Relaxed structures: InCuO

A uniaxial stress strained InCuO along [100]. Positive strain is tensile. Indices refer to the conventional cell of the ordered crystal (Aem2). The atoms and the rest of the lattice relaxed, so that the only stress is the imposed one.

InCuO (Aem2), relaxed in revPBE (SIESTA):
{"group": "Aem2", "cell": {"a": 10.41, "b": 6.76, "c": 6.302}, "sites": [["Cu", "4a", 0, 0, 0.2542], ["Cu", "4c", 0.1817, 0.25, 0.0124], ["In", "4b", 0.5, 0, 0.2105], ["In", "4c", 0.2679, 0.25, 0.5534], ["O", "4c", 0.082, 0.25, 0.7556], ["O", "4c", 0.3103, 0.25, 0.2138]]}

InCuO (Aem2), -1% uniaxial strain along [100], relaxed in PBE (VASP):
{"group": "Aem2", "cell": {"a": 10.469, "b": 6.536, "c": 6.245}, "sites": [["Cu", "4a", 0, 0, 0.2528], ["Cu", "4c", 0.1862, 0.25, 0.0079], ["In", "4b", 0.5, 0, 0.2153], ["In", "4c", 0.2694, 0.25, 0.5534], ["O", "4c", 0.0858, 0.25, 0.7559], ["O", "4c", 0.3083, 0.25, 0.2148]]}

InCuO (Aem2), -1% uniaxial strain along [100], relaxed in revPBE (SIESTA):
{"group": "Aem2", "cell": {"a": 10.307, "b": 6.814, "c": 6.311}, "sites": [["Cu", "4a", 0, 0, 0.2545], ["Cu", "4c", 0.1812, 0.25, 0.0122], ["In", "4b", 0.5, 0, 0.2104], ["In", "4c", 0.2677, 0.25, 0.5531], ["O", "4c", 0.0805, 0.25, 0.7557], ["O", "4c", 0.3106, 0.25, 0.2141]]}

InCuO (Aem2), -2% uniaxial strain along [100], relaxed in PBE (VASP):
{"group": "Aem2", "cell": {"a": 10.363, "b": 6.583, "c": 6.263}, "sites": [["Cu", "4a", 0, 0, 0.2534], ["Cu", "4c", 0.186, 0.25, 0.0076], ["In", "4b", 0.5, 0, 0.2153], ["In", "4c", 0.2693, 0.25, 0.5526], ["O", "4c", 0.0848, 0.25, 0.7561], ["O", "4c", 0.3087, 0.25, 0.2149]]}

InCuO (Aem2), -2% uniaxial strain along [100], relaxed in revPBE (SIESTA):
{"group": "Aem2", "cell": {"a": 10.203, "b": 6.865, "c": 6.326}, "sites": [["Cu", "4a", 0, 0, 0.2553], ["Cu", "4c", 0.181, 0.25, 0.0117], ["In", "4b", 0.5, 0, 0.2102], ["In", "4c", 0.2675, 0.25, 0.5524], ["O", "4c", 0.079, 0.25, 0.7561], ["O", "4c", 0.3111, 0.25, 0.2142]]}

InCuO (Aem2), -3% uniaxial strain along [100], relaxed in PBE (VASP):
{"group": "Aem2", "cell": {"a": 10.257, "b": 6.629, "c": 6.28}, "sites": [["Cu", "4a", 0, 0, 0.2538], ["Cu", "4c", 0.1856, 0.25, 0.0074], ["In", "4b", 0.5, 0, 0.2156], ["In", "4c", 0.2693, 0.25, 0.5519], ["O", "4c", 0.0837, 0.25, 0.7563], ["O", "4c", 0.309, 0.25, 0.215]]}

InCuO (Aem2), -3% uniaxial strain along [100], relaxed in revPBE (SIESTA):
{"group": "Aem2", "cell": {"a": 10.099, "b": 6.915, "c": 6.347}, "sites": [["Cu", "4a", 0, 0, 0.2572], ["Cu", "4c", 0.1806, 0.25, 0.0113], ["In", "4b", 0.5, 0, 0.2092], ["In", "4c", 0.2668, 0.25, 0.5512], ["O", "4c", 0.0774, 0.25, 0.757], ["O", "4c", 0.3114, 0.25, 0.2141]]}

InCuO (Aem2), -3% uniaxial strain along [100], other dimensions held, relaxed in PBE (VASP):
{"group": "Aem2", "cell": {"a": 10.257, "b": 6.489, "c": 6.226}, "sites": [["Cu", "4a", 0, 0, 0.244], ["Cu", "4c", 0.185, 0.25, 0.0075], ["In", "4b", 0.5, 0, 0.2261], ["In", "4c", 0.2735, 0.25, 0.5559], ["O", "4c", 0.0878, 0.25, 0.7492], ["O", "4c", 0.3078, 0.25, 0.2172]]}

InCuO (Aem2), -3% uniaxial strain along [100], other dimensions held, relaxed in revPBE (SIESTA):
{"group": "Aem2", "cell": {"a": 10.099, "b": 6.761, "c": 6.299}, "sites": [["Cu", "4a", 0, 0, 0.2505], ["Cu", "4c", 0.1809, 0.25, 0.0112], ["In", "4b", 0.5, 0, 0.2177], ["In", "4c", 0.2709, 0.25, 0.554], ["O", "4c", 0.0819, 0.25, 0.7512], ["O", "4c", 0.3111, 0.25, 0.2155]]}
